BaCo3Ir4O12 (Im-3)

The starting structure is that of CaCu3Ir4O12 (Im-3), with Cu replaced by Co, and Ca replaced by Ba.

VASP relaxed the atoms and the lattice in PBE+U, with PBE PAW potentials (O, Co, Ba_sv_GW, Ir), a 520 eV cutoff, Gaussian smearing of 0.05 eV, U = 3.32 eV on Co d and 4×4×4 k-points along the computed cell's own vectors. r2SCAN was run once at that geometry, with no U, from the same starting spins. The spins are collinear and spin–orbit coupling is left out, so no moment has an orbital part. An atom's moment is the part within a sphere round it, so the atoms' moments needn't add up to the cell's. In a test, such moments on V to Ni lay typically 0.2 to 0.4 μB from measured ordered moments. In a test, a search of spin orders like the one below ended with antiparallel spins for three in four known antiferromagnets, and with parallel ones for seven in eight ferromagnets.

Computing times, on virtual CPUs of a shared Intel Xeon server
Method | k-points | Work | Runs | Total CPU time
PBE+U (VASP) | 4×4×4 | 1 cell of 20 atoms, relaxed | 5 | 2.9 h
r2SCAN (VASP) | 4×4×4 | 1 cell of 20 atoms, fixed geometry | 1 | 2.4 h
A total includes any relaxation, mostly from another method's geometry, and further runs for band edges, spin states, other properties or references, whose cells and meshes can differ.

In a metal, r2SCAN tends to overstate moments. The PBE+U formation energy is against the pure elements, each relaxed by the same method but with no U on Co. It includes the fitted corrections of Wang et al. (2021) that the Materials Project uses: −0.687 eV for each O and −1.638 eV for each Co. In a test on known compounds, such values lay typically 0.05 eV per atom from measured enthalpies, and over 0.18 in one case of ten. It doesn't show whether the crystal is stable against other compounds.

Property | Method and value
Net spin moment of the 20-atom cell | PBE+U gives 5.21 μB, r2SCAN gives 5.00 μB
Formation energy | PBE+U gives −1.361 eV/atom
Volume | PBE+U gives 11.17 Å³ per atom

In PBE+U the state given has antiparallel spins that don't cancel, and no gap or one of under 0.1 eV. Its spins started with sizes of 4 μB on Co and 1 μB on Ir. The crystal was first relaxed from a start with parallel spins, and two other patterns of signs were then tried at that geometry. The first state is the one given. The nearest other had antiparallel spins that don't cancel, with a net moment of 0.36 μB for this cell, and lay 8 meV per atom of Co or Ir above it. So small a difference leaves the true order open. The relaxation kept the symmetry of the atoms and their starting spins. Any distortions of under 0.02 Å were then averaged out.

The crystal is cubic (Im-3). Its 20-atom cell in fractional coordinates:
a, b, c = 6.62, 6.62, 6.62 Å; α, β, γ = 109.47°, 109.47°, 109.47°
O 0.6845 0.8199 0.5044
O 0.6845 0.1801 0.8647
O 0.3155 0.8199 0.1353
O 0.3155 0.1801 0.4956
O 0.8199 0.5044 0.6845
O 0.1801 0.8647 0.6845
O 0.8199 0.1353 0.3155
O 0.1801 0.4956 0.3155
O 0.5044 0.6845 0.8199
O 0.8647 0.6845 0.1801
O 0.1353 0.3155 0.8199
O 0.4956 0.3155 0.1801
Co 0.5 0 0.5
Co 0 0.5 0.5
Co 0.5 0.5 0
Ba 0 0 0
Ir 0 0 0.5
Ir 0.5 0 0
Ir 0 0.5 0
Ir 0.5 0.5 0.5

Spin moments in μB, in the same order of atoms:
PBE+U: −0.05 −0.05 −0.05 −0.05 −0.05 −0.05 −0.05 −0.05 −0.05 −0.05 −0.05 −0.05 2.53 2.53 2.53 0.01 −0.44 −0.44 −0.44 −0.44
r2SCAN: −0.04 −0.04 −0.04 −0.04 −0.04 −0.04 −0.04 −0.04 −0.04 −0.04 −0.04 −0.04 2.26 2.26 2.26 0.01 −0.37 −0.37 −0.37 −0.37